Relaxed structures: Co4HfZrSi4

Biaxial strain was applied to Co4HfZrSi4 in the (010) plane. Positive strain is tensile. Indices refer to the conventional cell of the ordered crystal (C2/m). On the tetragonal axes of the simpler crystal in which Zr and Hf aren't told apart, (010) is of the type {100}. The atoms and the rest of the lattice relaxed, so that the only stress is the imposed one.

Co4HfZrSi4 (C2/m), -1% biaxial strain in the (010) plane, relaxed in r2SCAN:
{"group": "C2/m", "cell": {"a": 10.168, "b": 3.736, "c": 7.343, "beta": 111.16}, "sites": [["Co", "4i", 0.2484, 0, 0.3737], ["Co", "4i", 0.2491, 0, 0.8751], ["Hf", "2a", 0, 0, 0], ["Si", "4i", 0.122, 0.5, 0.8113], ["Si", "4i", 0.1225, 0.5, 0.311], ["Zr", "2c", 0, 0, 0.5]]}

Co4HfZrSi4 (C2/m), -1% biaxial strain in the (010) plane, relaxed in PBEsol:
{"group": "C2/m", "cell": {"a": 10.144, "b": 3.726, "c": 7.319, "beta": 111.14}, "sites": [["Co", "4i", 0.2482, 0, 0.3737], ["Co", "4i", 0.2491, 0, 0.875], ["Hf", "2a", 0, 0, 0], ["Si", "4i", 0.1218, 0.5, 0.8109], ["Si", "4i", 0.1221, 0.5, 0.311], ["Zr", "2c", 0, 0, 0.5]]}

Co4HfZrSi4 (C2/m), +1% biaxial strain in the (010) plane, relaxed in r2SCAN:
{"group": "C2/m", "cell": {"a": 10.373, "b": 3.681, "c": 7.491, "beta": 111.16}, "sites": [["Co", "4i", 0.2482, 0.5, 0.1236], ["Co", "4i", 0.2492, 0.5, 0.625], ["Hf", "2a", 0, 0, 0], ["Si", "4i", 0.1221, 0.5, 0.8112], ["Si", "4i", 0.1223, 0.5, 0.3109], ["Zr", "2c", 0, 0, 0.5]]}

Co4HfZrSi4 (C2/m), +1% biaxial strain in the (010) plane, relaxed in PBEsol:
{"group": "C2/m", "cell": {"a": 10.349, "b": 3.666, "c": 7.467, "beta": 111.14}, "sites": [["Co", "4i", 0.248, 0.5, 0.1236], ["Co", "4i", 0.2491, 0.5, 0.6249], ["Hf", "2a", 0, 0, 0], ["Si", "4i", 0.1217, 0.5, 0.8108], ["Si", "4i", 0.1218, 0.5, 0.3109], ["Zr", "2c", 0, 0, 0.5]]}

Co4HfZrSi4 (C2/m), +2% biaxial strain in the (010) plane, relaxed in r2SCAN:
{"group": "C2/m", "cell": {"a": 10.476, "b": 3.654, "c": 7.566, "beta": 111.16}, "sites": [["Co", "4i", 0.2469, 0.5, 0.123], ["Co", "4i", 0.248, 0.5, 0.6244], ["Hf", "2a", 0, 0, 0], ["Si", "4i", 0.1221, 0.5, 0.8112], ["Si", "4i", 0.1223, 0.5, 0.311], ["Zr", "2c", 0, 0, 0.5]]}

Co4HfZrSi4 (C2/m), +2% biaxial strain in the (010) plane, relaxed in PBEsol:
{"group": "C2/m", "cell": {"a": 10.452, "b": 3.636, "c": 7.541, "beta": 111.14}, "sites": [["Co", "4i", 0.2465, 0.5, 0.123], ["Co", "4i", 0.2479, 0.5, 0.6242], ["Hf", "2a", 0, 0, 0], ["Si", "4i", 0.1217, 0.5, 0.3109], ["Si", "4i", 0.1217, 0.5, 0.8108], ["Zr", "2c", 0, 0, 0.5]]}

Co4HfZrSi4 (C2/m), +2% biaxial strain in the (010) plane, other dimensions held, relaxed in r2SCAN:
{"group": "C2/m", "cell": {"a": 10.476, "b": 3.708, "c": 7.566, "beta": 111.16}, "sites": [["Co", "4i", 0.2479, 0.5, 0.1235], ["Co", "4i", 0.2491, 0.5, 0.625], ["Hf", "2a", 0, 0, 0], ["Si", "4i", 0.1225, 0.5, 0.8114], ["Si", "4i", 0.1227, 0.5, 0.3112], ["Zr", "2c", 0, 0, 0.5]]}

Co4HfZrSi4 (C2/m), +2% biaxial strain in the (010) plane, other dimensions held, relaxed in PBEsol:
{"group": "C2/m", "cell": {"a": 10.452, "b": 3.696, "c": 7.541, "beta": 111.14}, "sites": [["Co", "4i", 0.2478, 0.5, 0.1235], ["Co", "4i", 0.2491, 0.5, 0.6249], ["Hf", "2a", 0, 0, 0], ["Si", "4i", 0.1222, 0.5, 0.811], ["Si", "4i", 0.1222, 0.5, 0.3112], ["Zr", "2c", 0, 0, 0.5]]}
